Relaxed structures: Ag5HgSbO6

One point defect at a time was put into Ag5HgSbO6: Ag vacancy (3-fold site); Sb-on-Ag antisite (3-fold site). The perfect cell has 26 atoms. Its lattice was held, and the atoms relaxed.

Ag5HgSbO6 (P-31c), relaxed in r2SCAN (VASP):
{"group": "P-31c", "cell": {"a": 5.945, "c": 12.346}, "sites": [["Ag", "4e", 0, 0, 0.1187], ["Ag", "6g", 0, 0.5, 0], ["Hg", "2c", "1/3", "2/3", 0.25], ["O", "12i", 0.0479, 0.3958, 0.8422], ["Sb", "2d", "1/3", "2/3", 0.75]]}

A neutral Ag vacancy (3-fold site) in Ag5HgSbO6 (P-31c), 26-atom cell, spin-polarized, relaxed in r2SCAN (VASP):
{"group": "P3", "cell": {"a": 5.945, "c": 12.346}, "sites": [["Ag", "1a", 0, 0, 0.1313], ["Ag", "1a", 0, 0, 0.3986], ["Ag", "1a", 0, 0, 0.6443], ["Ag", "3d", 0.0008, 0.5003, 0.4973], ["Ag", "3d", 0.0024, 0.493, 0.9958], ["Hg", "1b", "1/3", "2/3", 0.2499], ["Hg", "1c", "2/3", "1/3", 0.7558], ["O", "3d", 0.0456, 0.6447, 0.6548], ["O", "3d", 0.0474, 0.3942, 0.84], ["O", "3d", 0.393, 0.0499, 0.3394], ["O", "3d", 0.4011, 0.3555, 0.1531], ["Sb", "1b", "1/3", "2/3", 0.7507], ["Sb", "1c", "2/3", "1/3", 0.2467]]}

A neutral Ag vacancy (3-fold site) in Ag5HgSbO6 (P-31c), 26-atom cell, spin-polarized, relaxed in PBE (VASP):
{"group": "P3", "cell": {"a": 6.022, "c": 12.475}, "sites": [["Ag", "1a", 0, 0, 0.1339], ["Ag", "1a", 0, 0, 0.3937], ["Ag", "1a", 0, 0, 0.6375], ["Ag", "3d", 0.0012, 0.5029, 0.4977], ["Ag", "3d", 0.0021, 0.4981, 0.9962], ["Hg", "1b", "1/3", "2/3", 0.2493], ["Hg", "1c", "2/3", "1/3", 0.7545], ["O", "3d", 0.0434, 0.3992, 0.8407], ["O", "3d", 0.0455, 0.6477, 0.6547], ["O", "3d", 0.3936, 0.0472, 0.3406], ["O", "3d", 0.3988, 0.3539, 0.1537], ["Sb", "1b", "1/3", "2/3", 0.7513], ["Sb", "1c", "2/3", "1/3", 0.2475]]}

A neutral Sb-on-Ag antisite (3-fold site) in Ag5HgSbO6 (P-31c), 26-atom cell, relaxed in r2SCAN (VASP):
{"group": "P3", "cell": {"a": 5.945, "c": 12.346}, "sites": [["Ag", "1b", "1/3", "2/3", 0.0713], ["Ag", "1b", "1/3", "2/3", 0.3605], ["Ag", "1b", "1/3", "2/3", 0.5926], ["Ag", "3d", 0.3334, 0.1714, 0.0103], ["Ag", "3d", 0.3341, 0.1683, 0.5041], ["Hg", "1a", 0, 0, 0.7443], ["Hg", "1c", "2/3", "1/3", 0.2475], ["O", "3d", 0.0068, 0.7214, 0.1662], ["O", "3d", 0.2901, 0.0223, 0.3473], ["O", "3d", 0.3804, 0.3195, 0.6638], ["O", "3d", 0.387, 0.0657, 0.8494], ["Sb", "1a", 0, 0, 0.2554], ["Sb", "1b", "1/3", "2/3", 0.8538], ["Sb", "1c", "2/3", "1/3", 0.7513]]}

A neutral Sb-on-Ag antisite (3-fold site) in Ag5HgSbO6 (P-31c), 26-atom cell, relaxed in PBE (VASP):
{"group": "P3", "cell": {"a": 6.022, "c": 12.475}, "sites": [["Ag", "1b", "1/3", "2/3", 0.0753], ["Ag", "1b", "1/3", "2/3", 0.3679], ["Ag", "1b", "1/3", "2/3", 0.5985], ["Ag", "3d", 0.3335, 0.1684, 0.0091], ["Ag", "3d", 0.3338, 0.1679, 0.5031], ["Hg", "1a", 0, 0, 0.7429], ["Hg", "1c", "2/3", "1/3", 0.249], ["O", "3d", 0.001, 0.7178, 0.164], ["O", "3d", 0.29, 0.0195, 0.3465], ["O", "3d", 0.379, 0.3194, 0.6633], ["O", "3d", 0.3869, 0.0626, 0.8491], ["Sb", "1a", 0, 0, 0.254], ["Sb", "1b", "1/3", "2/3", 0.8567], ["Sb", "1c", "2/3", "1/3", 0.7505]]}
